Relaxed structures: MoO3

The amount of N in MoO3 was varied, by putting it in place of one O atom (2-fold site) in cells of 32, 16 and 8 atoms. In each cell the atoms and the lattice relaxed.

N substituting for O (2-fold site) in MoO3 (P21/m), 4.17% N, spin-polarized, relaxed in rev-vdW-DF2 (VASP):
32
Lattice="0 -7.4196 0 2.246 -3.7098 7.0407 -7.8519 3.7098 0.0144" pbc="T T T"
O -2.951 -4.637 0.402
O -6.829 -0.927 0.415
O -3.004 -0.927 0.391
O -6.843 2.782 0.396
Mo -6.987 -4.637 2.073
Mo -3.092 -4.637 2.08
Mo -7.032 -0.927 2.095
Mo -3.048 -0.927 2.094
N -4.844 -0.927 2.233
O -4.85 -4.637 2.317
O -0.938 -4.637 2.292
O -0.885 -0.927 2.282
O -2.785 -6.465 2.636
O -6.746 -2.784 2.627
O -2.785 -2.81 2.636
O -6.746 0.929 2.627
O 1.122 -4.637 4.423
O -2.814 -0.927 4.407
O 1.128 -8.347 4.466
O -2.805 -4.637 4.487
O -4.694 -6.502 4.752
O -0.761 -6.498 4.768
O -4.694 -2.772 4.752
O -0.761 -2.777 4.768
Mo -2.511 -6.492 4.968
Mo 1.412 -6.493 4.971
Mo -2.511 -2.783 4.968
Mo 1.412 -2.782 4.971
O 1.262 -10.227 6.649
O -2.688 -6.522 6.644
O 1.262 -6.468 6.649
O -2.688 -2.753 6.644

N substituting for O (2-fold site) in MoO3 (P21/m), 8.33% N, spin-polarized, relaxed in rev-vdW-DF2 (VASP):
16
Lattice="-3.9451 3.7159 0.007 -3.9451 -3.7159 0.007 2.2573 0 7.0288" pbc="T T T"
O -2.896 -0.929 0.408
O -3.035 2.787 0.379
Mo -3.098 -0.929 2.088
Mo -3.056 2.787 2.079
N -0.913 -0.929 2.228
O -4.867 -0.929 2.293
O -2.818 -2.765 2.644
O -2.818 0.907 2.644
O -2.784 -0.929 4.436
O -2.854 2.787 4.442
O -4.718 0.899 4.761
O -0.773 0.959 4.754
Mo -2.519 -2.787 4.958
Mo -2.519 0.929 4.958
O -2.698 -2.748 6.635
O -2.698 0.89 6.635

N substituting for O (2-fold site) in MoO3 (P21/m), 16.7% N, spin-polarized, relaxed in rev-vdW-DF2 (VASP):
8
Lattice="0 -3.7251 0 -3.9596 0 -0.0005 1.6784 0 -7.0441" pbc="T T T"
O -1.32 -0.931 -6.679
Mo -1.368 -0.931 -4.98
N 0.776 -0.931 -4.731
O -1.132 -2.794 -4.408
O -1.145 -0.931 -2.591
O -3.059 -2.794 -2.293
Mo -0.848 -2.794 -2.087
O -1.029 -2.794 -0.41
